Relaxed structures: Hg2SeTe

The Se and Te atoms of Hg2SeTe were arranged in different patterns on the sites that they share. All patterns used one cell of 16 atoms with 8 of these sites, and the atoms and the lattice relaxed.

Hg2SeTe (P-4m2), P-4m2 order with 33% unlike pairs, relaxed in r2SCAN (VASP):
{"group": "P-4m2", "cell": {"a": 4.531, "c": 12.68}, "sites": [["Hg", "1a", 0, 0, 0], ["Hg", "1d", 0, 0, 0.5], ["Hg", "2f", 0.5, 0.5, 0.2669], ["Se", "2g", 0, 0.5, 0.6159], ["Te", "2g", 0, 0.5, 0.1337]]}

Hg2SeTe (P-4m2), P-4m2 order with 33% unlike pairs, relaxed in PBEsol (Quantum ESPRESSO):
{"group": "P-4m2", "cell": {"a": 4.492, "c": 12.591}, "sites": [["Hg", "1a", 0, 0, 0], ["Hg", "1d", 0, 0, 0.5], ["Hg", "2f", 0.5, 0.5, 0.2678], ["Se", "2g", 0, 0.5, 0.6158], ["Te", "2g", 0, 0.5, 0.1339]]}

Hg2SeTe (P-4m2), P-4m2 order with 67% unlike pairs, relaxed in r2SCAN (VASP):
{"group": "P-4m2", "cell": {"a": 4.526, "c": 6.361}, "sites": [["Hg", "2g", 0, 0.5, 0.2651], ["Se", "1c", 0.5, 0.5, 0.5], ["Te", "1a", 0, 0, 0]]}

Hg2SeTe (P-4m2), P-4m2 order with 67% unlike pairs, relaxed in PBEsol (Quantum ESPRESSO):
{"group": "P-4m2", "cell": {"a": 4.486, "c": 6.318}, "sites": [["Hg", "2g", 0, 0.5, 0.2665], ["Se", "1c", 0.5, 0.5, 0.5], ["Te", "1a", 0, 0, 0]]}

Hg2SeTe (I212121), relaxed in r2SCAN (VASP):
{"group": "I2_12_12_1", "cell": {"a": 6.379, "b": 6.4, "c": 25.455}, "sites": [["Hg", "4a", 0.2499, 0.5, 0.25], ["Hg", "4b", 0.25, 0.4628, 0], ["Hg", "8d", 0.2328, 0.0186, 0.6249], ["Se", "4c", 0, 0.25, 0.6901], ["Se", "4c", 0, 0.25, 0.9347], ["Te", "4c", 0, 0.25, 0.1843], ["Te", "4c", 0, 0.25, 0.4409]]}

Hg2SeTe (I212121), relaxed in PBEsol (Quantum ESPRESSO):
{"group": "I2_12_12_1", "cell": {"a": 6.331, "b": 6.349, "c": 25.22}, "sites": [["Hg", "4a", 0.2469, 0.5, 0.25], ["Hg", "4b", 0.25, 0.4637, 0.5], ["Hg", "8d", 0.2312, 0.0165, 0.1249], ["Se", "4c", 0, 0.25, 0.19], ["Se", "4c", 0, 0.25, 0.4349], ["Te", "4c", 0, 0.25, 0.6844], ["Te", "4c", 0, 0.25, 0.9407]]}

Hg2SeTe (I-42m), relaxed in r2SCAN (VASP):
{"group": "I-42m", "cell": {"a": 6.397, "c": 25.414}, "sites": [["Hg", "8i", 0.2296, 0.2296, 0.6833], ["Hg", "8i", 0.2481, 0.2481, 0.9416], ["Se", "4c", 0, 0.5, 0], ["Se", "4e", 0, 0, 0.3826], ["Te", "4d", 0, 0.5, 0.25], ["Te", "4e", 0, 0, 0.1245]]}

Hg2SeTe (I-42m), relaxed in PBEsol (Quantum ESPRESSO):
{"group": "I-42m", "cell": {"a": 6.343, "c": 25.208}, "sites": [["Hg", "8i", 0.2298, 0.2298, 0.6831], ["Hg", "8i", 0.2496, 0.2496, 0.9418], ["Se", "4c", 0, 0.5, 0], ["Se", "4e", 0, 0, 0.3826], ["Te", "4d", 0, 0.5, 0.25], ["Te", "4e", 0, 0, 0.1244]]}
